Relaxed structures: Sn3SiO8

One point defect at a time was put into Sn3SiO8: Sn vacancy (site 1 of 2); O interstitial. The perfect cell has 36 atoms. Its lattice was held, and the atoms relaxed.

Sn3SiO8 (Immm), relaxed in r2SCAN+D3(BJ):
{"group": "Immm", "cell": {"a": 6.13, "b": 6.52, "c": 6.539}, "sites": [["O", "4i", 0, 0, 0.3007], ["O", "4j", 0, 0.5, 0.2085], ["O", "8n", 0.2201, 0.3172, 0.5], ["Si", "2b", 0, 0.5, 0.5], ["Sn", "2a", 0, 0, 0], ["Sn", "4f", 0.2498, 0, 0.5]]}

A neutral Sn vacancy (site 1 of 2) in Sn3SiO8 (Immm), 36-atom cell, spin-polarized, relaxed in r2SCAN:
{"group": "Immm", "cell": {"a": 6.541, "b": 6.555, "c": 18.419}, "sites": [["O", "4g", 0, 0.2997, 0], ["O", "4h", 0, 0.2914, 0.5], ["O", "8l", 0, 0.2937, 0.1682], ["O", "8l", 0, 0.3027, 0.335], ["O", "8m", 0.1788, 0, 0.1016], ["O", "8m", 0.1819, 0, 0.4271], ["O", "8m", 0.1822, 0, 0.2428], ["Si", "2c", 0, 0, 0.5], ["Si", "4i", 0, 0, 0.1694], ["Sn", "4i", 0, 0, 0.3351], ["Sn", "4j", 0, 0.5, 0.0833], ["Sn", "4j", 0, 0.5, 0.2508], ["Sn", "4j", 0, 0.5, 0.4186]]}

A neutral Sn vacancy (site 1 of 2) in Sn3SiO8 (Immm), 36-atom cell, spin-polarized, relaxed in PBEsol:
{"group": "Immm", "cell": {"a": 6.553, "b": 6.572, "c": 18.476}, "sites": [["O", "4g", 0, 0.2089, 0], ["O", "4h", 0, 0.2043, 0.5], ["O", "8l", 0, 0.1973, 0.1653], ["O", "8l", 0, 0.2066, 0.3324], ["O", "8m", 0.1803, 0.5, 0.3987], ["O", "8m", 0.1816, 0.5, 0.0727], ["O", "8m", 0.1819, 0.5, 0.2574], ["Si", "2d", 0, 0.5, 0], ["Si", "4j", 0, 0.5, 0.3312], ["Sn", "4i", 0, 0, 0.0814], ["Sn", "4i", 0, 0, 0.2497], ["Sn", "4i", 0, 0, 0.4176], ["Sn", "4j", 0, 0.5, 0.165]]}

A neutral Sn vacancy (site 1 of 2) in Sn3SiO8 (Immm), 36-atom cell, spin-polarized, relaxed in r2SCAN+D3(BJ):
{"group": "Immm", "cell": {"a": 6.52, "b": 6.539, "c": 18.391}, "sites": [["O", "4g", 0, 0.2984, 0], ["O", "4h", 0, 0.2909, 0.5], ["O", "8l", 0, 0.2933, 0.1682], ["O", "8l", 0, 0.3026, 0.335], ["O", "8m", 0.1788, 0, 0.1011], ["O", "8m", 0.1822, 0, 0.4271], ["O", "8m", 0.1824, 0, 0.2426], ["Si", "2c", 0, 0, 0.5], ["Si", "4i", 0, 0, 0.1691], ["Sn", "4i", 0, 0, 0.335], ["Sn", "4j", 0, 0.5, 0.0832], ["Sn", "4j", 0, 0.5, 0.2507], ["Sn", "4j", 0, 0.5, 0.4187]]}

A neutral O interstitial in Sn3SiO8 (Immm), 36-atom cell, relaxed in r2SCAN:
37
Lattice="0 0 -6.5413 0 -6.5547 0 -9.2093 3.2774 3.2707" pbc="T T T"
O -3.025 -5.273 -4.996
Sn -2.965 -3.304 -4.983
O -3.002 -1.328 -4.991
Sn -1.49 -0.002 -5.001
O -0.012 -5.156 -4.735
O -4.625 -3.319 -3.796
O -7.001 -3.77 -3.735
O -1.324 -3.206 -3.746
O -8.047 -2.795 -3.472
O -4.416 0.02 -2.888
O -1.764 -0.012 -2.914
O -7.827 -0.003 -2.85
Sn -0.092 -6.507 -1.766
O -0.004 -4.523 -1.784
O -3.032 -4.633 -1.674
Sn -4.575 -3.297 -1.738
Sn -1.504 -3.221 -1.684
O -6.112 -1.988 -1.702
O -3.057 -1.909 -1.691
Sn -6.114 0.003 -1.666
Si -3.08 0.003 -1.69
Si -9.164 -0.016 -1.623
O -9.162 1.923 -1.604
Sn -7.654 -3.262 -1.489
O -6.11 1.975 -1.509
O -7.808 0.001 -0.46
O -4.392 -0.04 -0.505
O -1.73 0.005 -0.516
O -1.263 -3.295 0.397
O -4.698 -3.245 0.357
O -7.448 -3.236 0.514
O -6.028 1.258 1.437
Si -5.963 -3.257 1.526
Sn -4.54 -0.062 1.573
Sn -7.632 0.005 1.62
O -9.154 1.356 1.619
O -6.092 -1.437 1.657

A neutral O interstitial in Sn3SiO8 (Immm), 36-atom cell, relaxed in PBEsol:
37
Lattice="0 0 -6.5535 0 -6.5716 0 -9.2379 3.2858 3.2767" pbc="T T T"
O -3.035 -5.289 -5.008
Sn -2.973 -3.314 -4.994
O -3.01 -1.33 -5
Sn -1.492 -0.001 -5.012
O -0.012 -5.169 -4.739
O -4.64 -3.332 -3.808
O -1.327 -3.213 -3.755
O -7.025 -3.789 -3.741
O -8.061 -2.801 -3.483
O -7.853 -0.002 -2.852
O -4.43 0.025 -2.892
O -1.773 -0.011 -2.919
Sn -0.095 -6.524 -1.769
O -0.003 -4.533 -1.787
O -3.041 -4.645 -1.675
Sn -4.589 -3.307 -1.744
Sn -1.51 -3.228 -1.688
O -6.131 -1.995 -1.712
O -3.069 -1.913 -1.696
Sn -6.134 0.003 -1.671
Si -3.091 0.004 -1.694
Si -9.193 -0.012 -1.626
O -9.191 1.926 -1.604
Sn -7.681 -3.268 -1.486
O -6.131 1.983 -1.5
O -7.832 0.001 -0.462
O -4.407 -0.04 -0.508
O -1.739 0.003 -0.519
O -1.264 -3.305 0.399
O -4.711 -3.249 0.357
O -7.471 -3.243 0.52
O -6.046 1.27 1.434
Si -5.981 -3.28 1.528
Sn -4.556 -0.064 1.576
Sn -7.653 0.005 1.624
O -9.181 1.357 1.625
O -6.111 -1.437 1.663

A neutral O interstitial in Sn3SiO8 (Immm), 36-atom cell, relaxed in r2SCAN+D3(BJ):
37
Lattice="0 0 -6.5196 0 -6.539 0 -9.1956 3.2695 3.2598" pbc="T T T"
O -3.021 -5.26 -4.981
Sn -2.961 -3.297 -4.967
O -2.996 -1.326 -4.976
Sn -1.486 -0.001 -4.987
O -0.011 -5.142 -4.712
O -4.621 -3.315 -3.782
O -7 -3.76 -3.713
O -1.322 -3.195 -3.732
O -8.04 -2.776 -3.462
O -4.41 0.021 -2.88
O -1.763 -0.013 -2.908
O -7.815 -0.004 -2.841
Sn -0.091 -6.49 -1.765
O -0.005 -4.511 -1.784
O -3.026 -4.625 -1.668
Sn -4.567 -3.291 -1.73
Sn -1.501 -3.211 -1.677
O -6.102 -1.983 -1.697
O -3.054 -1.902 -1.685
Sn -6.105 0.002 -1.662
Si -3.075 0.004 -1.685
Si -9.15 -0.015 -1.617
O -9.148 1.916 -1.602
Sn -7.642 -3.256 -1.487
O -6.099 1.968 -1.499
O -7.794 0.004 -0.456
O -4.386 -0.04 -0.502
O -1.726 0.005 -0.515
O -1.26 -3.291 0.394
O -4.69 -3.236 0.355
O -7.436 -3.232 0.512
O -6.017 1.266 1.434
Si -5.956 -3.268 1.522
Sn -4.534 -0.063 1.568
Sn -7.619 0.004 1.615
O -9.139 1.354 1.616
O -6.083 -1.433 1.651
